Relaxed structures: Sn2SeTe

In Sn2SeTe, a fraction x of the Te atoms was replaced by S. Every composition used one cell of 8 atoms with 2 of these sites, and the atoms and the lattice relaxed.

Sn2SeTe (C2/m), relaxed in PBEsol (VASP):
{"group": "C2/m", "cell": {"a": 7.505, "b": 4.329, "c": 7.469, "beta": 109.56}, "sites": [["Se", "2d", 0, 0.5, 0.5], ["Sn", "4i", 0.2442, 0, 0.7326], ["Te", "2a", 0, 0, 0]]}

Sn2SeS (C2/m), relaxed in PBEsol (VASP):
{"group": "C2/m", "cell": {"a": 7.166, "b": 4.136, "c": 7.145, "beta": 109.54}, "sites": [["S", "2a", 0, 0, 0], ["Se", "2d", 0, 0.5, 0.5], ["Sn", "4i", 0.2462, 0.5, 0.2393]]}
